Relaxed structures: ScInYGaN4

One point defect at a time was put into ScInYGaN4: Y vacancy; In-on-Sc antisite. The perfect cell has 32 atoms. Its lattice was held, and the atoms relaxed.

A neutral Y vacancy in ScInYGaN4 (P2/m), 32-atom cell, relaxed in PBEsol (Quantum ESPRESSO):
{"group": "C2/m", "cell": {"a": 11.28, "b": 12.819, "c": 6.494, "beta": 124.92}, "sites": [["Ga", "8j", 0.2181, 0.3797, 0.4702], ["In", "8j", 0.2386, 0.3805, 0.9694], ["N", "4i", 0.2383, 0, 0.2841], ["N", "4i", 0.2388, 0.5, 0.2696], ["N", "8j", 0.0054, 0.3679, 0.7816], ["N", "8j", 0.0265, 0.1227, 0.7868], ["N", "8j", 0.2447, 0.2431, 0.2848], ["Sc", "2a", 0, 0, 0], ["Sc", "2b", 0, 0.5, 0], ["Sc", "4g", 0, 0.2433, 0], ["Y", "2c", 0, 0, 0.5], ["Y", "4h", 0, 0.2527, 0.5]]}

A neutral In-on-Sc antisite in ScInYGaN4 (P2/m), 32-atom cell, relaxed in PBEsol (Quantum ESPRESSO):
{"group": "C2/m", "cell": {"a": 11.28, "b": 12.819, "c": 6.494, "beta": 124.92}, "sites": [["Ga", "8j", 0.2361, 0.374, 0.4828], ["In", "2a", 0, 0, 0], ["In", "8j", 0.2468, 0.3744, 0.9977], ["N", "4i", 0.2421, 0.5, 0.273], ["N", "4i", 0.2473, 0, 0.2781], ["N", "8j", 0.0043, 0.375, 0.7673], ["N", "8j", 0.0162, 0.1279, 0.7721], ["N", "8j", 0.243, 0.2488, 0.2749], ["Sc", "2b", 0, 0.5, 0], ["Sc", "4g", 0, 0.2459, 0], ["Y", "2c", 0, 0, 0.5], ["Y", "2d", 0, 0.5, 0.5], ["Y", "4h", 0, 0.2481, 0.5]]}
